Crystal record: BaSrIn4O8 (P-31m)

BaSrIn4O8 was built from BaSrAl4O8 (P-31m) by replacing Al by In.

How was it computed?
We optimised the atoms and lattice with plane-wave HSE06 in our DFT code, keeping the symmetry. For comparison we relaxed it with r2SCAN (our DFT code) and the machine-learned potential MACE-MPA-0.

Computing times, on virtual CPUs of a shared AMD EPYC server
Method | k-points | One run
HSE06 (our DFT code) | 5×5×3 | 62 s on 2 CPUs
HSE06 (VASP) | 3×3×2 | not given
r2SCAN (our DFT code) | 5×5×3 | 42 s on 1 CPU
r2SCAN+D3(BJ)-ATM (our DFT code) | 5×5×3 | 23 s on 1 CPU
RS-DDH (VASP) | 3×3×2 | not given
MACE-MPA-0 | n/a | under 1 s on 1 CPU
One run is the wall time to compute the 14-atom cell from scratch, at fixed geometry with those k-points, plus any analysis of its bands, orbitals and charges, which differs between methods. One run of RS-DDH (VASP) leaves out the run for its permittivity. Semilocal runs correct the energies, forces and stresses of HSE06 (VASP) for a coarse k-mesh, and a single run's time leaves them out.

A machine-learned potential finds that this structure, once disturbed, distorts and gains at least 33 meV per atom.

What does the calculation predict?
Band gap (eV): HSE06 gives 2.72, r2SCAN gives 1.65
Formation energy (eV/atom): HSE06 gives −1.834, r2SCAN gives −2.016, MACE-MPA-0 gives −1.948
Volume per atom (Å³): HSE06 gives 17.60, r2SCAN gives 17.58, MACE-MPA-0 gives 18.35
Harmonic-mean electron mass (m_e): r2SCAN gives 0.298

In HSE06 the gap is indirect; the valence edge is mainly O p; the conduction edge is mainly In s, O s and O p. The hybrid RS-DDH in the program VASP disagrees on the band gap, giving 3.56 eV. Local-orbital PBEsol in the program CP2K disagrees on the band gap, giving 0.92 eV.

What is known of its stability?
At 0 K, PBEsol in our DFT code finds it unstable, with imaginary vibration at the zone centre (down to 154i cm⁻¹).

Where are the atoms?
data_BaSrIn4O8
_symmetry_space_group_name_H-M 'P-31m'
_symmetry_Int_Tables_number 162
_cell_length_a 5.837
_cell_length_b 5.837
_cell_length_c 8.351
_cell_angle_alpha 90
_cell_angle_beta 90
_cell_angle_gamma 120
loop_
_atom_site_label
_atom_site_fract_x
_atom_site_fract_y
_atom_site_fract_z
O1 0.3333 0.6667 0
O2 0 0.3195 0.3006
In1 0.3333 0.6667 0.2404
Sr1 0 0 0.5
Ba1 0 0 0